Fe3GaZn2 (P4/mmm)

Fe3GaZn2 was derived from Fe3GaAl2 (P4/mmm) by replacing Al by Zn.

Structure relaxed by PBEsol in the program VASP. Also run on that structure: the hybrid HSE06 (our DFT code).

Computing times, on virtual CPUs of a shared AMD EPYC server
Method | k-points | One run
PBEsol (VASP) | 13×13×4 | not given
r2SCAN (our DFT code) | 13×13×4 | 54 s on 1 CPU
HSE06 (our DFT code) | 11×11×3 | 60 s on 6 CPUs
PBEsol+DMFT (w2dynamics) | 14×14×6 | not given
One run is the wall time to compute the 6-atom cell from scratch, at fixed geometry with those k-points, plus any analysis of its bands, orbitals and charges, which differs between methods. DMFT's k-points and times are for primitive cells, which can have fewer atoms, and one run covers its bands and all the iterations of its loop.

A machine-learned potential finds that this structure, once disturbed, distorts and gains at least 80 meV per atom. The anisotropy is the energy with the spins across an axis, as a mean over such directions, less that with them along it. Here that axis is the crystal's main axis of symmetry. It is the spin-orbit part alone, with no dipolar or shape energy, for a perfectly ordered crystal at 0 K, from the magnetic force theorem on a finer k-mesh than the one listed (in the first method, 21×21×8). In tests on 17 metals, PBEsol gave the measured sign for 16, but came within a factor of two for only 10. HSE06 tends to make a metal's bands too wide and its moments too large, so a GGA is often nearer to measurement. The spins were started parallel, and another order may lie lower.

{"space_group": "P4/mmm (No. 123)", "abc_angstrom": [3.029, 3.029, 7.887], "angles": [90, 90, 90], "sites": [["Zn", "2h", 0.5, 0.5, 0.1663], ["Fe", "1a", 0, 0, 0], ["Fe", "2g", 0, 0, 0.3362], ["Ga", "1d", 0.5, 0.5, 0.5]]}

At 0 K, PBEsol in our DFT code finds it unstable against strain, though LDA in our DFT code finds no imaginary vibration at the zone centre. In PBEsol it is unstable against its elements.

Property | Method and value
Formation energy (eV/atom) | PBEsol gives 0.025
Spin moment per atom (μB) | PBEsol gives 0.98, HSE06 gives 1.39
Volume per atom (Å³) | PBEsol gives 12.06
Magnetocrystalline anisotropy (positive for an easy axis), in meV/atom | PBEsol gives −0.005

It has no band gap in PBEsol, and the states at the Fermi level are mainly Fe d. It has none in HSE06 either. In our DFT code, PBEsol gives a magnetocrystalline anisotropy (positive for an easy axis) of 0.029 meV/atom. r2SCAN in our DFT code disagrees on the magnetocrystalline anisotropy (positive for an easy axis), giving 0.256 meV/atom. Dynamical mean-field theory (PBEsol+DMFT in w2dynamics; U = 6.6 eV and J = 0.82 eV on Fe d) describes the paramagnet at 600 K. Such results depend on U and J. The paramagnet is a metal whose quasiparticles are damped, so its mass enhancement is rough. It has a mass enhancement of 3.9 and unscreened d moments of up to 1.8 μB.